Computed properties of Sr4CuAu (P4/mmm)

Sr4CuAu was modelled from Sr4IrAu (P4/mmm) by replacing Ir by Cu.

Method
Structure relaxed by r2SCAN in our DFT code. Relaxed separately: PBEsol (our DFT code).

Computing times, on virtual CPUs of a shared AMD EPYC server
Method | k-points | One run
r2SCAN (our DFT code) | 7×7×5 | 55 s on 1 CPU
PBEsol (our DFT code) | 7×7×5 | 30 s on 1 CPU
LAK (VASP) | 7×7×5 | not given
HSE06 (our DFT code) | 6×6×4 | 70 s on 4 CPUs
HISS (our DFT code) | 6×6×4 | 64 s on 4 CPUs
One run is the wall time to compute the 6-atom cell from scratch, at fixed geometry with those k-points, plus any analysis of its bands, orbitals and charges, which differs between methods.

A machine-learned potential finds that this structure, once disturbed, distorts and gains at least 50 meV per atom. The plasma energy is the unscreened one, from the bands' slopes on the Fermi surface, which was sampled on a fine grid of its own, and not on the k-mesh. It is not the plasmon's energy, which is shifted by transitions between bands. Among metals that have been measured, Drude fits to optical data mostly come within 10% of such values for simple and noble metals. They are up to about 40% lower for transition metals and their compounds, and lower still for strongly correlated ones. The mean over directions is a root mean square. Spin-orbit coupling can matter with Au: in tests on metals with 5d elements, it lowered the plasma energy by 5% typically and 17% at most. The product ρλ of resistivity and mean free path follows from the Fermi surface alone, which was sampled on a fine grid of its own, and not on the k-mesh. It assumes one mean free path λ for all electrons, and gives neither ρ nor λ by itself. The smaller it is, the less resistivity a thin film's or wire's surfaces add. As a guide to real films it is rough: among metals that have been measured, fits to resistivity against thickness match it for some, and are larger for most, at times tenfold. The mean over directions is a harmonic one. Spin-orbit coupling can matter with Au: in tests on W and Pt, it raised ρλ by 10 to 25%.

Properties
Property | Method and value
Formation energy (eV/atom) | r2SCAN gives −0.207, PBEsol gives −0.177
Volume per atom (Å³) | r2SCAN gives 36.76, PBEsol gives 35.28
Drude plasma energy (mean over directions), in eV | r2SCAN gives 3.29, PBEsol gives 3.24
Resistivity times mean free path, ρλ (mean over directions), in 10⁻¹⁶ Ω m² | r2SCAN gives 18.3, PBEsol gives 18.8

It has no band gap in r2SCAN. It has none in HSE06 or HISS either. r2SCAN-L in the program VASP has no result, as it failed a test of convergence.

Stability
At 0 K, PBEsol finds no imaginary vibration at the zone centre, though the machine-learned potential PET-OMat-S finds it unstable, with imaginary vibration at the zone centre (down to 42i cm⁻¹).

Structure
data_Sr4CuAu
_symmetry_space_group_name_H-M 'P4/mmm'
_symmetry_Int_Tables_number 123
_cell_length_a 5.374
_cell_length_b 5.374
_cell_length_c 7.635
_cell_angle_alpha 90
_cell_angle_beta 90
_cell_angle_gamma 90
loop_
_atom_site_label
_atom_site_fract_x
_atom_site_fract_y
_atom_site_fract_z
Sr1 0 0.5 0.2501
Cu1 0 0 0
Au1 0.5 0.5 0.5